Relaxed structures: WMo3Si8

One point defect at a time was put into WMo3Si8: Si vacancy (site 2 of 4); Si vacancy (site 4 of 4). The perfect cell has 36 atoms. Its lattice was held, and the atoms relaxed.

WMo3Si8 (C2/m), relaxed in PBEsol (VASP):
{"group": "C2/m", "cell": {"a": 8.449, "b": 3.195, "c": 12.373, "beta": 106.98}, "sites": [["Mo", "2d", 0, 0.5, 0.5], ["Mo", "4i", 0.2497, 0.5, 0.7497], ["Si", "4i", 0.0008, 0, 0.6658], ["Si", "4i", 0.0019, 0.5, 0.167], ["Si", "4i", 0.2486, 0, 0.5837], ["Si", "4i", 0.2493, 0.5, 0.084], ["W", "2a", 0, 0, 0]]}

A neutral Si vacancy (site 2 of 4) in WMo3Si8 (C2/m), 36-atom cell, relaxed in r2SCAN (VASP):
35
Lattice="4.2242 -4.809 0.0015 -4.2242 -4.809 -0.0015 3.5819 0 -11.8673" pbc="T T T"
Si 1.164 -6.47 -10.851
Si 1.164 -3.147 -10.851
Si 2.963 -8.062 -9.918
Si 3.094 -4.809 -9.922
Si 2.963 -1.555 -9.918
Mo 4.784 -6.451 -8.854
Mo 0.595 -4.809 -8.9
Mo 4.784 -3.167 -8.854
Si 6.572 -4.809 -7.966
Si 2.389 -6.406 -7.926
Si 2.389 -3.212 -7.926
Si -0.02 -6.414 -6.948
Si 4.212 -4.809 -6.939
Si -0.02 -3.204 -6.948
Mo 1.794 -8.017 -5.922
Mo 1.785 -4.809 -5.923
Mo 1.794 -1.601 -5.922
Si 3.598 -6.42 -4.948
Si -0.628 -4.809 -4.945
Si 3.598 -3.198 -4.948
Si 1.203 -6.408 -3.957
Si -3.017 -4.809 -3.968
Si 1.203 -3.21 -3.957
Mo -1.219 -6.416 -2.969
Mo 3.008 -4.809 -2.974
Mo -1.219 -3.202 -2.969
Si 0.586 -8.008 -1.985
Si 0.586 -1.61 -1.985
Si 0.599 -4.809 -1.921
Si -1.828 -4.809 -0.986
Si 2.414 -6.371 -0.937
Si 2.414 -3.247 -0.937
W -0.025 -6.438 -0.022
W -4.166 -4.809 -0.028
W -0.025 -3.18 -0.022

A neutral Si vacancy (site 2 of 4) in WMo3Si8 (C2/m), 36-atom cell, relaxed in PBEsol (VASP):
35
Lattice="4.2244 -4.7928 -0.0047 -4.2244 -4.7928 0.0047 3.5996 0 -11.8381" pbc="T T T"
Si 1.183 -6.44 -10.818
Si 1.183 -3.145 -10.818
Si 2.962 -8.049 -9.902
Si 3.113 -4.793 -9.899
Si 2.962 -1.536 -9.902
Mo 0.606 -4.793 -8.875
Mo 4.795 -6.429 -8.839
Mo 4.795 -3.157 -8.839
Si 2.401 -6.386 -7.911
Si 6.584 -4.793 -7.947
Si 2.401 -3.199 -7.911
Si -0.012 -6.391 -6.927
Si 4.22 -4.793 -6.925
Si -0.012 -3.194 -6.927
Mo 1.802 -7.99 -5.909
Mo 1.794 -4.793 -5.911
Mo 1.802 -1.595 -5.909
Si 3.606 -6.398 -4.94
Si -0.619 -4.793 -4.928
Si 3.606 -3.188 -4.94
Si 1.21 -6.386 -3.946
Si -3.012 -4.793 -3.95
Si 1.21 -3.2 -3.946
Mo -1.212 -6.394 -2.959
Mo 3.016 -4.793 -2.971
Mo -1.212 -3.191 -2.959
Si 0.594 -7.977 -1.981
Si 0.594 -1.608 -1.981
Si 0.603 -4.793 -1.926
Si -1.821 -4.793 -0.981
Si 2.415 -6.336 -0.919
Si 2.415 -3.25 -0.919
W -0.022 -6.414 -0.021
W -4.163 -4.793 -0.022
W -0.022 -3.172 -0.021

A neutral Si vacancy (site 4 of 4) in WMo3Si8 (C2/m), 36-atom cell, relaxed in r2SCAN (VASP):
35
Lattice="4.2242 -4.809 0.0015 -4.2242 -4.809 -0.0015 3.5819 0 -11.8673" pbc="T T T"
Si 1.169 -6.418 -10.869
Si 1.169 -3.2 -10.869
Si 5.404 -4.809 -10.804
Si 2.98 -4.809 -9.863
Si 2.994 -8.038 -9.834
Si 2.994 -1.58 -9.834
Mo 4.772 -6.442 -8.928
Mo 0.624 -4.809 -8.932
Mo 4.772 -3.176 -8.928
Si 2.375 -6.467 -7.886
Si 2.375 -3.151 -7.886
Si -0.041 -6.376 -6.958
Si 4.301 -4.809 -6.961
Si -0.041 -3.242 -6.958
Mo 1.777 -7.977 -5.886
Mo 1.81 -4.809 -5.93
Mo 1.777 -1.641 -5.886
Si 3.604 -6.405 -4.964
Si -0.661 -4.809 -5.013
Si 3.604 -3.213 -4.964
Si 1.194 -6.415 -3.988
Si -3.02 -4.809 -3.981
Si 1.194 -3.203 -3.988
Mo -1.214 -6.41 -2.953
Mo -1.214 -3.208 -2.953
Mo 3.003 -4.809 -2.95
Si 0.589 -8.006 -1.99
Si 0.587 -4.809 -1.988
Si 0.589 -1.611 -1.99
Si 2.417 -6.409 -0.985
Si -1.803 -4.809 -0.997
Si 2.417 -3.209 -0.985
W -0.002 -6.415 -0.003
W -4.221 -4.809 -0.006
W -0.002 -3.203 -0.003

A neutral Si vacancy (site 4 of 4) in WMo3Si8 (C2/m), 36-atom cell, relaxed in PBEsol (VASP):
35
Lattice="4.2244 -4.7928 -0.0047 -4.2244 -4.7928 0.0047 3.5996 0 -11.8381" pbc="T T T"
Si 1.193 -6.4 -10.835
Si 5.422 -4.793 -10.785
Si 1.193 -3.185 -10.835
Si 3.01 -8.037 -9.776
Si 3.004 -4.793 -9.836
Si 3.01 -1.548 -9.776
Mo 4.789 -6.418 -8.907
Mo 0.649 -4.793 -8.908
Mo 4.789 -3.168 -8.907
Si 2.39 -6.436 -7.865
Si 2.39 -3.15 -7.865
Si -0.052 -6.331 -6.956
Si 4.317 -4.793 -6.954
Si -0.052 -3.255 -6.956
Mo 1.782 -7.95 -5.876
Mo 1.817 -4.793 -5.916
Mo 1.782 -1.635 -5.876
Si 3.611 -6.386 -4.964
Si -0.656 -4.793 -4.993
Si 3.611 -3.2 -4.964
Si 1.198 -6.391 -3.979
Si 5.43 -4.793 -3.976
Si 1.198 -3.195 -3.979
Mo -1.211 -6.388 -2.946
Mo 3.006 -4.793 -2.95
Mo -1.211 -3.198 -2.946
Si 0.593 -7.98 -1.988
Si 0.592 -4.793 -1.982
Si 0.593 -1.605 -1.988
Si 2.419 -6.387 -0.985
Si -1.803 -4.793 -0.99
Si 2.419 -3.199 -0.985
W 0.001 -6.395 -0.001
W -4.218 -4.793 -0.001
W 0.001 -3.19 -0.001
